Crystal record: Al2Ga5N4As3 (Imm2)

This crystal was built from Al2B5N4P3 (Imm2; itself made from BN by substitution) by replacing P by As, then replacing B by Ga.

The geometry is from r2SCAN+rVV10 (VASP, 520 eV cutoff) under symmetry constraints. Values from rev-vdW-DF2 (VASP) follow a separate relaxation.

Computing times, on virtual CPUs of a shared Intel Xeon server
Method | k-points | One run
r2SCAN+rVV10 (VASP) | 10×10×10 | 5.3 min on 16 CPUs
rev-vdW-DF2 (VASP) | 10×10×10 | 3 min on 16 CPUs
One run is the wall time to compute the 14-atom cell from scratch, at fixed geometry with those k-points, plus any analysis of its bands, orbitals and charges, which differs between methods.

An atom moved by 1.2 Å as the cell relaxed, so its bonds may not be those that it was built with. The cell's proportions changed by 70% as it relaxed. The density of states is a broadened average over interpolated bands, and can be 20% or more from the value at the Fermi level itself.

Formation energy (eV/atom): r2SCAN+rVV10 gives −0.434, rev-vdW-DF2 gives −0.326
Volume per atom (Å³): r2SCAN+rVV10 gives 15.32, rev-vdW-DF2 gives 15.72
Density of states within 0.4 eV of E_F (states/eV per atom): r2SCAN+rVV10 gives 0.11, rev-vdW-DF2 gives 0.14

It has no band gap in r2SCAN+rVV10, and the states at the Fermi level are mainly As p.

data_Al2Ga5N4As3
_symmetry_space_group_name_H-M 'Imm2'
_symmetry_Int_Tables_number 44
_cell_length_a 3.508
_cell_length_b 3.552
_cell_length_c 34.438
_cell_angle_alpha 90
_cell_angle_beta 90
_cell_angle_gamma 90
loop_
_atom_site_label
_atom_site_fract_x
_atom_site_fract_y
_atom_site_fract_z
Ga1 0 0 0.0005
Ga2 0 0 0.146
Ga3 0 0 0.7055
Ga4 0 0 0.2955
Ga5 0 0 0.4426
N1 0 0.5 0.0291
N2 0 0.5 0.1759
N3 0 0.5 0.3261
N4 0 0.5 0.4728
Al1 0 0 0.5554
Al2 0 0 0.8522
As1 0.5 0 0.1006
As2 0.5 0 0.2504
As3 0.5 0 0.3975